Relaxed structures: LaRu2Si2

In LaRu2Si2, every Si atom was replaced by P or Ge. Each began in the structure of LaRu2Si2, and the atoms and the lattice relaxed within its symmetry.

LaRu2Si2 (I4/mmm), relaxed in PW91 (VASP):
{"group": "I4/mmm", "cell": {"a": 4.247, "c": 9.995}, "sites": [["La", "2a", 0, 0, 0], ["Ru", "4d", 0, 0.5, 0.25], ["Si", "4e", 0, 0, 0.3608]]}

LaRu2Si2 (I4/mmm), relaxed in PBE (SIESTA):
{"group": "I4/mmm", "cell": {"a": 4.255, "c": 9.981}, "sites": [["La", "2a", 0, 0, 0], ["Ru", "4d", 0, 0.5, 0.25], ["Si", "4e", 0, 0, 0.3628]]}

LaRu2P2 (I4/mmm), relaxed in PBE (SIESTA):
{"group": "I4/mmm", "cell": {"a": 4.071, "c": 10.803}, "sites": [["La", "2a", 0, 0, 0], ["P", "4e", 0, 0, 0.3589], ["Ru", "4d", 0, 0.5, 0.25]]}

LaRu2Ge2 (I4/mmm), relaxed in PW91 (VASP):
{"group": "I4/mmm", "cell": {"a": 4.333, "c": 10.187}, "sites": [["Ge", "4e", 0, 0, 0.3641], ["La", "2a", 0, 0, 0], ["Ru", "4d", 0, 0.5, 0.25]]}

LaRu2P2 (I4/mmm), held on the lattice of LaRu2Si2, relaxed in PBEsol (our DFT code):
{"group": "I4/mmm", "cell": {"a": 4.197, "c": 9.857}, "sites": [["La", "2a", 0, 0, 0], ["P", "4e", 0, 0, 0.365], ["Ru", "4d", 0, 0.5, 0.25]]}

LaRu2P2 (I4/mmm), held on the lattice of LaRu2Si2, relaxed in PW91 (VASP):
{"group": "I4/mmm", "cell": {"a": 4.247, "c": 9.995}, "sites": [["La", "2a", 0, 0, 0], ["P", "4e", 0, 0, 0.3637], ["Ru", "4d", 0, 0.5, 0.25]]}

LaRu2P2 (I4/mmm), held on the lattice of LaRu2Si2, relaxed in r2SCAN (our DFT code):
{"group": "I4/mmm", "cell": {"a": 4.229, "c": 9.996}, "sites": [["La", "2a", 0, 0, 0], ["P", "4e", 0, 0, 0.3616], ["Ru", "4d", 0, 0.5, 0.25]]}

LaRu2P2 (I4/mmm), held on the lattice of LaRu2Si2, relaxed in PBE (SIESTA):
{"group": "I4/mmm", "cell": {"a": 4.255, "c": 9.981}, "sites": [["La", "2a", 0, 0, 0], ["P", "4e", 0, 0, 0.3656], ["Ru", "4d", 0, 0.5, 0.25]]}
